Relaxed structures: CuSnCl3

In CuSnCl3, every Cu atom was replaced by Li or Na. Each began in the structure of CuSnCl3, and the atoms and the lattice relaxed within its symmetry.

CuSnCl3 (Pm), relaxed in HSE06 (VASP):
{"group": "Pm", "cell": {"a": 5.99, "b": 4.151, "c": 6.079, "beta": 102.93}, "sites": [["Cl", "1a", 0.0515, 0, 0.8458], ["Cl", "1b", 0.0757, 0.5, 0.3778], ["Cl", "1b", 0.545, 0.5, 0.9048], ["Cu", "1b", 0.946, 0.5, 0.9861], ["Sn", "1a", 0.3558, 0, 0.6034]]}

CuSnCl3 (Pm), relaxed in SOGGA (VASP):
{"group": "Pm", "cell": {"a": 5.713, "b": 3.979, "c": 5.875, "beta": 102.58}, "sites": [["Cl", "1a", 0.0306, 0, 0.8272], ["Cl", "1b", 0.0874, 0.5, 0.3693], ["Cl", "1b", 0.5347, 0.5, 0.9391], ["Cu", "1b", 0.9396, 0.5, 0.9765], ["Sn", "1a", 0.3817, 0, 0.6058]]}

CuSnCl3 (Pm), relaxed in LDA (GPAW):
{"group": "Pm", "cell": {"a": 5.587, "b": 3.931, "c": 5.709, "beta": 101.5}, "sites": [["Cl", "1a", 0.0258, 0, 0.8215], ["Cl", "1b", 0.093, 0.5, 0.3708], ["Cl", "1b", 0.5276, 0.5, 0.9477], ["Cu", "1b", 0.9357, 0.5, 0.9756], ["Sn", "1a", 0.392, 0, 0.6024]]}

LiSnCl3 (Pm), relaxed in PBEsol (VASP):
{"group": "Pm", "cell": {"a": 5.427, "b": 4.172, "c": 6.21, "beta": 102.6}, "sites": [["Cl", "1a", 0.9933, 0, 0.8052], ["Cl", "1b", 0.1014, 0.5, 0.3753], ["Cl", "1b", 0.5166, 0.5, 0.9268], ["Li", "1b", 0.9839, 0.5, 0.9903], ["Sn", "1a", 0.3788, 0, 0.6201]]}

LiSnCl3 (Pm), relaxed in r2SCAN (VASP):
{"group": "Pm", "cell": {"a": 5.588, "b": 4.21, "c": 6.066, "beta": 101.04}, "sites": [["Cl", "1a", 0.0192, 0, 0.8238], ["Cl", "1b", 0.0887, 0.5, 0.3795], ["Cl", "1b", 0.5263, 0.5, 0.9162], ["Li", "1b", 0.9665, 0.5, 0.9904], ["Sn", "1a", 0.3734, 0, 0.6081]]}

LiSnCl3 (Pm), relaxed in SOGGA (VASP):
{"group": "Pm", "cell": {"a": 5.393, "b": 4.158, "c": 6.185, "beta": 102.4}, "sites": [["Cl", "1a", 0.9929, 0, 0.8053], ["Cl", "1b", 0.0996, 0.5, 0.3766], ["Cl", "1b", 0.5153, 0.5, 0.9264], ["Li", "1b", 0.9865, 0.5, 0.9905], ["Sn", "1a", 0.3798, 0, 0.6191]]}

LiSnCl3 (Pm), relaxed in SCAN (VASP):
{"group": "Pm", "cell": {"a": 5.539, "b": 4.193, "c": 6.066, "beta": 101.15}, "sites": [["Cl", "1a", 0.0119, 0, 0.8177], ["Cl", "1b", 0.0947, 0.5, 0.3784], ["Cl", "1b", 0.5227, 0.5, 0.9215], ["Li", "1b", 0.9679, 0.5, 0.9892], ["Sn", "1a", 0.3769, 0, 0.6111]]}

NaSnCl3 (Pm), relaxed in PBEsol (VASP):
{"group": "Pm", "cell": {"a": 5.585, "b": 4.233, "c": 7.068, "beta": 105.47}, "sites": [["Cl", "1a", 0.9555, 0, 0.7545], ["Cl", "1b", 0.1446, 0.5, 0.3948], ["Cl", "1b", 0.4934, 0.5, 0.924], ["Na", "1b", 0.0189, 0.5, 0.0019], ["Sn", "1a", 0.3617, 0, 0.6429]]}

NaSnCl3 (Pm), relaxed in r2SCAN (VASP):
{"group": "Pm", "cell": {"a": 5.617, "b": 4.273, "c": 6.994, "beta": 103.5}, "sites": [["Cl", "1a", 0.9733, 0, 0.7675], ["Cl", "1b", 0.1243, 0.5, 0.3957], ["Cl", "1b", 0.4959, 0.5, 0.9162], ["Na", "1b", 0.0208, 0.5, 0.0049], ["Sn", "1a", 0.3598, 0, 0.6336]]}

NaSnCl3 (Pm), relaxed in SOGGA (VASP):
{"group": "Pm", "cell": {"a": 5.569, "b": 4.217, "c": 7.054, "beta": 105.36}, "sites": [["Cl", "1a", 0.9572, 0, 0.7548], ["Cl", "1b", 0.1408, 0.5, 0.3959], ["Cl", "1b", 0.4937, 0.5, 0.9226], ["Na", "1b", 0.0202, 0.5, 0.0026], ["Sn", "1a", 0.3621, 0, 0.642]]}

NaSnCl3 (Pm), relaxed in LDA (GPAW):
{"group": "Pm", "cell": {"a": 5.446, "b": 4.148, "c": 6.887, "beta": 104.81}, "sites": [["Cl", "1a", 0.9583, 0, 0.7575], ["Cl", "1b", 0.1291, 0.5, 0.3945], ["Cl", "1b", 0.4971, 0.5, 0.9248], ["Na", "1b", 0.0215, 0.5, 0.0032], ["Sn", "1a", 0.3681, 0, 0.638]]}

NaSnCl3 (Pm), relaxed in SCAN (VASP):
{"group": "Pm", "cell": {"a": 5.579, "b": 4.247, "c": 6.964, "beta": 103.83}, "sites": [["Cl", "1a", 0.9686, 0, 0.7637], ["Cl", "1b", 0.1302, 0.5, 0.3943], ["Cl", "1b", 0.4954, 0.5, 0.9209], ["Na", "1b", 0.0172, 0.5, 0.0034], ["Sn", "1a", 0.3627, 0, 0.6356]]}

NaSnCl3 (Pm), held on the lattice of CuSnCl3, relaxed in HSE06 (VASP):
{"group": "Pm", "cell": {"a": 5.988, "b": 4.15, "c": 6.084, "beta": 102.89}, "sites": [["Cl", "1a", 0.9814, 0, 0.7375], ["Cl", "1b", 0.1762, 0.5, 0.3843], ["Cl", "1b", 0.4921, 0.5, 0.9684], ["Na", "1b", 0.9421, 0.5, 0.9814], ["Sn", "1a", 0.3824, 0, 0.6463]]}

NaSnCl3 (Pm), held on the lattice of CuSnCl3, relaxed in PBEsol (VASP):
{"group": "Pm", "cell": {"a": 5.76, "b": 4.0, "c": 5.908, "beta": 102.57}, "sites": [["Cl", "1a", 0.9574, 0, 0.7136], ["Cl", "1b", 0.1807, 0.5, 0.3855], ["Cl", "1b", 0.4893, 0.5, 0.9879], ["Na", "1b", 0.9483, 0.5, 0.978], ["Sn", "1a", 0.3984, 0, 0.6528]]}

NaSnCl3 (Pm), held on the lattice of CuSnCl3, relaxed in r2SCAN (VASP):
{"group": "Pm", "cell": {"a": 5.823, "b": 4.075, "c": 5.879, "beta": 101.29}, "sites": [["Cl", "1a", 0.9832, 0, 0.7404], ["Cl", "1b", 0.1676, 0.5, 0.385], ["Cl", "1b", 0.4889, 0.5, 0.9734], ["Na", "1b", 0.9392, 0.5, 0.9821], ["Sn", "1a", 0.3953, 0, 0.637]]}

NaSnCl3 (Pm), held on the lattice of CuSnCl3, relaxed in SOGGA (VASP):
{"group": "Pm", "cell": {"a": 5.715, "b": 3.983, "c": 5.875, "beta": 102.5}, "sites": [["Cl", "1a", 0.9571, 0, 0.7123], ["Cl", "1b", 0.1792, 0.5, 0.3869], ["Cl", "1b", 0.4878, 0.5, 0.9886], ["Na", "1b", 0.9492, 0.5, 0.9777], ["Sn", "1a", 0.4008, 0, 0.6524]]}

NaSnCl3 (Pm), held on the lattice of CuSnCl3, relaxed in SCAN (VASP):
{"group": "Pm", "cell": {"a": 5.794, "b": 4.038, "c": 5.9, "beta": 101.71}, "sites": [["Cl", "1a", 0.9754, 0, 0.7332], ["Cl", "1b", 0.1706, 0.5, 0.3839], ["Cl", "1b", 0.4898, 0.5, 0.9781], ["Na", "1b", 0.9423, 0.5, 0.9815], ["Sn", "1a", 0.3959, 0, 0.6412]]}
